Relaxed structures: CePt2Zn3

Biaxial strain was applied to CePt2Zn3 in the (0001) plane. Positive strain is tensile. The atoms and the rest of the lattice relaxed, so that the only stress is the imposed one.

CePt2Zn3 (P6/mmm), -1% biaxial strain in the (0001) plane, spin-polarized, relaxed in PBEsol (VASP):
{"group": "P6/mmm", "cell": {"a": 5.21, "c": 4.322}, "sites": [["Ce", "1a", 0, 0, 0], ["Pt", "2c", "1/3", "2/3", 0], ["Zn", "3g", 0, 0.5, 0.5]]}

CePt2Zn3 (P6/mmm), -1% biaxial strain in the (0001) plane, spin-polarized, relaxed in r2SCAN (GPAW):
{"group": "P6/mmm", "cell": {"a": 5.273, "c": 4.322}, "sites": [["Ce", "1a", 0, 0, 0], ["Pt", "2c", "1/3", "2/3", 0], ["Zn", "3g", 0, 0.5, 0.5]]}

CePt2Zn3 (P6/mmm), -2% biaxial strain in the (0001) plane, spin-polarized, relaxed in PBEsol (VASP):
{"group": "P6/mmm", "cell": {"a": 5.158, "c": 4.363}, "sites": [["Ce", "1a", 0, 0, 0], ["Pt", "2c", "1/3", "2/3", 0], ["Zn", "3g", 0, 0.5, 0.5]]}

CePt2Zn3 (P6/mmm), -2% biaxial strain in the (0001) plane, spin-polarized, relaxed in r2SCAN (GPAW):
{"group": "P6/mmm", "cell": {"a": 5.22, "c": 4.364}, "sites": [["Ce", "1a", 0, 0, 0], ["Pt", "2c", "1/3", "2/3", 0], ["Zn", "3g", 0, 0.5, 0.5]]}

CePt2Zn3 (P6/mmm), -3% biaxial strain in the (0001) plane, spin-polarized, relaxed in PBEsol (VASP):
{"group": "P6/mmm", "cell": {"a": 5.105, "c": 4.405}, "sites": [["Ce", "1a", 0, 0, 0], ["Pt", "2c", "1/3", "2/3", 0], ["Zn", "3g", 0, 0.5, 0.5]]}

CePt2Zn3 (P6/mmm), -3% biaxial strain in the (0001) plane, spin-polarized, relaxed in r2SCAN (GPAW) (doubtful):
{"group": "P6/mmm", "cell": {"a": 5.167, "c": 4.407}, "sites": [["Ce", "1a", 0, 0, 0], ["Pt", "2c", "1/3", "2/3", 0], ["Zn", "3g", 0, 0.5, 0.5]]}

CePt2Zn3 (P6/mmm), -3% biaxial strain in the (0001) plane, other dimensions held, spin-polarized, relaxed in PBEsol (VASP):
{"group": "P6/mmm", "cell": {"a": 5.105, "c": 4.28}, "sites": [["Ce", "1a", 0, 0, 0], ["Pt", "2c", "1/3", "2/3", 0], ["Zn", "3g", 0, 0.5, 0.5]]}

CePt2Zn3 (P6/mmm), -3% biaxial strain in the (0001) plane, other dimensions held, spin-polarized, relaxed in r2SCAN (GPAW) (doubtful):
{"group": "P6/mmm", "cell": {"a": 5.167, "c": 4.281}, "sites": [["Ce", "1a", 0, 0, 0], ["Pt", "2c", "1/3", "2/3", 0], ["Zn", "3g", 0, 0.5, 0.5]]}
